Relaxed structures: Ga3Al2InN3P3

One point defect at a time was put into Ga3Al2InN3P3: N vacancy; P vacancy (next to 1 Al and 3 Ga). The perfect cell has 36 atoms. Its lattice was held, and the atoms relaxed.

A neutral N vacancy in Ga3Al2InN3P3 (P31m), 36-atom cell, relaxed in PBE (VASP):
35
Lattice="-5.3505 -3.0891 -5.922 -5.3505 3.0891 5.922 0 6.1782 -5.922" pbc="T T T"
In -5.341 3.094 -9.024
P -5.357 3.085 -6.434
Ga -5.342 0.904 -5.74
Ga -7.238 4.189 -5.74
Ga -3.493 4.161 -5.686
N -5.281 0.689 -3.768
N -7.395 4.349 -3.768
N -2.077 1.205 -3.732
N -0.078 3.933 -3.714
N -3.358 4.24 -3.709
N -5.346 6.866 -3.732
N -1.983 7.233 -3.714
Al -6.896 -0.209 -3.279
Al -3.54 -0.006 -3.267
Al -8.979 3.399 -3.279
Al -7.126 6.205 -3.267
Al -1.847 3.104 -3.205
Al -3.586 6.116 -3.205
In -5.343 3.093 -3.038
P -7.125 0.021 -0.931
P -3.568 -0.021 -0.863
P -8.895 3.086 -0.931
P -7.153 6.188 -0.863
P -1.895 3.135 -0.728
P -3.583 6.058 -0.728
P -5.253 3.145 -0.375
Ga -5.337 0.931 0.211
Ga -1.862 1.048 0.198
Ga -8.83 1.08 0.172
Ga -7.213 4.18 0.211
Ga -5.374 7.131 0.198
Ga -3.418 4.205 0.778
N -8.654 1.182 2.147
In -5.462 3.025 2.715
P -5.336 3.097 5.33

A neutral P vacancy (next to 1 Al and 3 Ga) in Ga3Al2InN3P3 (P31m), 36-atom cell, relaxed in PBE (VASP):
{"group": "R3", "cell": {"a": 10.701, "c": 17.766}, "sites": [["Al", "3a", 0, 0, 0.1773], ["Al", "3a", 0, 0, 0.5381], ["Al", "3a", 0, 0, 0.8487], ["Al", "9b", 0.0002, 0.3355, 0.8492], ["Ga", "9b", 0.0847, 0.184, 0.3182], ["Ga", "9b", 0.1003, 0.2213, 0.6561], ["Ga", "9b", 0.101, 0.2178, 0.9852], ["In", "9b", 0.0007, 0.6693, 0.1758], ["N", "9b", 0.078, 0.2052, 0.5433], ["N", "9b", 0.0784, 0.2032, 0.2068], ["N", "9b", 0.0793, 0.2077, 0.8738], ["P", "3a", 0, 0, 0.0436], ["P", "3a", 0, 0, 0.7126], ["P", "9b", 0.0008, 0.6761, 0.3616], ["P", "9b", 0.0135, 0.3465, 0.0464]]}
